Relaxed structures: GeSi7

Biaxial strain was applied to GeSi7 in the (0001) plane. Positive strain is tensile. Indices refer to the conventional cell of the ordered crystal (R3). On the cubic axes of the simpler crystal in which Si and Ge aren't told apart, (0001) is of the type {111}. The atoms and the rest of the lattice relaxed, so that the only stress is the imposed one.

GeSi7 (R3), -1.5% biaxial strain in the (0001) plane, relaxed in PBEsol (GPAW):
{"group": "R3", "cell": {"a": 9.272, "c": 5.801}, "sites": [["Ge", "3a", 0, 0, 0.2034], ["Si", "3a", 0, 0, 0.7899], ["Si", "9b", 0.0323, 0.762, 0.2704], ["Si", "9b", 0.0952, 0.4031, 0.3985]]}

GeSi7 (R3), -3% biaxial strain in the (0001) plane, relaxed in PBEsol (GPAW):
{"group": "R3", "cell": {"a": 9.131, "c": 5.854}, "sites": [["Ge", "3a", 0, 0, 0.2009], ["Si", "3a", 0, 0, 0.7918], ["Si", "9b", 0.0305, 0.76, 0.2725], ["Si", "9b", 0.0926, 0.4034, 0.3966]]}

GeSi7 (R3), -4.5% biaxial strain in the (0001) plane, relaxed in PBEsol (GPAW):
{"group": "R3", "cell": {"a": 8.989, "c": 5.918}, "sites": [["Ge", "3a", 0, 0, 0.1979], ["Si", "3a", 0, 0, 0.7933], ["Si", "9b", 0.0285, 0.7578, 0.2749], ["Si", "9b", 0.0896, 0.4035, 0.3947]]}

GeSi7 (R3), -4.5% biaxial strain in the (0001) plane, other dimensions held, relaxed in PBEsol (GPAW):
{"group": "R3", "cell": {"a": 8.989, "c": 5.748}, "sites": [["Ge", "3a", 0, 0, 0.2021], ["Si", "3a", 0, 0, 0.7876], ["Si", "9b", 0.0305, 0.76, 0.273], ["Si", "9b", 0.0901, 0.4057, 0.3971]]}
